Crystal record: Ti6Hf2NbIn3 (Cmmm)

This crystal was derived from Ti2NbIn (P4/mmm) by replacing 66.7% of the Nb by Hf in an ordered pattern.

Method
We optimised the atoms and lattice with plane-wave r2SCAN, keeping the symmetry. For comparison we relaxed it with the hybrid HISS and PBEsol.

Computing times, on virtual CPUs of a shared AMD EPYC server
Method | k-points | One run
r2SCAN | 6×5×6 | 94 s on 1 CPU
PBEsol | 6×5×6 | 74 s on 1 CPU
r2SCAN+D3(BJ) | 6×5×6 | 68 s on 1 CPU
HISS | 6×5×6 | 92 s on 8 CPUs
One run is the wall time to compute the 12-atom cell from scratch, at fixed geometry with those k-points, plus any analysis of its bands, orbitals and charges, which differs between methods.

HISS tends to make a metal's bands too wide and its moments too large, so a GGA is often nearer to measurement. HISS is a doubly range-separated hybrid on PBE, with exact exchange only at middle range. The density of states is a broadened average over interpolated bands, and can be 20% or more from the value at the Fermi level itself.

Structure
The crystal is orthorhombic (Cmmm). Its primitive cell in POSCAR format:
Ti6Hf2NbIn3
1.0
-3.3869 -3.3869 0
0 0 -6.6103
6.8077 -3.4208 0
Ti Hf Nb In
6 2 1 3
Direct
0.0077 0.7583 0.0155
0.3256 0.7583 0.6512
0.6667 0.7696 0.3333
0.0077 0.2417 0.0155
0.3256 0.2417 0.6512
0.6667 0.2304 0.3333
0.4901 0 0.9802
0.8432 0 0.6865
0.1667 0 0.3333
0.4977 0.5 0.9954
0.8356 0.5 0.6713
0.1667 0.5 0.3333

Properties
Formation energy (eV/atom): r2SCAN gives −0.138, PBEsol gives −0.124
Volume per atom (Å³): r2SCAN gives 19.08, HISS gives 18.96, PBEsol gives 18.47
Density of states within 0.4 eV of E_F (states/eV per atom): r2SCAN gives 1.13, HISS gives 0.60, PBEsol gives 1.26

It has no band gap in r2SCAN, and the states at the Fermi level are mainly Ti d. It has none in HISS either.

Stability
At 0 K, r2SCAN finds no imaginary vibration at the zone centre, though PBEsol finds almost no stiffness against one strain. Its r2SCAN energy of mixing from Ti2NbIn and Ti2HfIn in the P4/mmm structure is +8 meV/atom.